Monoclinic Cr3AuGe6 from first principles

The starting structure is that of Ni3AuSi6 (R-3m), with Ni replaced by Cr, and Si replaced by Ge.

VASP relaxed the atoms and the lattice in PBE, with PBE PAW potentials (Cr_pv, Ge_d, Au), a 520 eV cutoff, Gaussian smearing of 0.1 eV and 7×4×7 k-points along the computed cell's own vectors. The spins are collinear and spin–orbit coupling is left out, so no moment has an orbital part. An atom's moment is the part within a sphere round it, so the atoms' moments needn't add up to the cell's. In a test, such moments on V to Ni lay typically 0.2 to 0.4 μB from measured ordered moments. In a test, a search of spin orders like the one below ended with antiparallel spins for three in four known antiferromagnets, and with parallel ones for seven in eight ferromagnets.

Computing times, on virtual CPUs of a shared server
Method | k-points | Work | Runs | Total CPU time
PBE (VASP) | 7×4×7 | 1 cell of 20 atoms, relaxed | 10 | 27 h
A total includes any relaxation, mostly from another method's geometry, and further runs for band edges, spin states, other properties or references, whose cells and meshes can differ.

A machine-learned potential finds that the relaxed structure, once disturbed, distorts and gains about 9 meV per atom or more. The PBE formation energy is against the pure elements, each relaxed by the same method, and has no fitted corrections. In a test on known compounds, such values lay typically 0.05 eV per atom from measured enthalpies, and over 0.18 in one case of ten.

The crystal is monoclinic (C2/m). Its 20-atom cell in fractional coordinates:
a, b, c = 3.924, 6.474, 13.929 Å; α, β, γ = 94.64°, 81.9°, 90°
Cr 0.25 0.25 0.5
Cr 0.8981 0.0302 0.2039
Cr 0.6019 0.4698 0.7961
Cr 0.75 0.75 0.5
Cr 0.3981 0.5302 0.2039
Cr 0.1019 0.9698 0.7961
Ge 0.5544 0.1399 0.8913
Ge 0.9456 0.3601 0.1087
Ge 0.3503 0.2078 0.2995
Ge 0.1497 0.2922 0.7005
Ge 0.7995 0.0722 0.4011
Ge 0.7005 0.4278 0.5989
Ge 0.0544 0.6399 0.8913
Ge 0.4456 0.8601 0.1087
Ge 0.8503 0.7078 0.2995
Ge 0.6497 0.7922 0.7005
Ge 0.2995 0.5722 0.4011
Ge 0.2005 0.9278 0.5989
Au 0 0 0
Au 0.5 0.5 0

Spin moments in μB, in the same order of atoms:
PBE: 2.74 −2.55 −2.55 −2.74 2.55 2.55 −0.02 −0.02 0.00 0.00 −0.01 −0.01 0.02 0.02 0.00 0.00 0.01 0.01 0.00 0.00

Property | Method and value
Net spin moment of the 20-atom cell | PBE gives 0.00 μB
Formation energy | PBE gives 0.157 eV/atom
Volume | PBE gives 17.46 Å³ per atom

In PBE the state given has antiparallel spins that cancel, and no gap or one of under 0.1 eV. Its spins started with sizes of 3 μB on Cr. The cell was doubled to hold this order. The crystal was first relaxed from a start with parallel spins, and two other patterns of signs were then tried at that geometry. The lower lay 23 meV per atom of Cr below the first state, so it was relaxed in its turn and is the one given. The first had parallel spins, with a net moment of 16.61 μB for this cell. An order that wasn't tried may lie lower. The relaxation kept the symmetry of the atoms and their starting spins. Any distortions of under 0.02 Å were then averaged out. The crystal started in the space group R-3m and ended in C2/m. That change may belong to this one state at 0 K, and need not be seen in a sample.

As the formation energy is positive, the crystal is unstable against its elements in this method.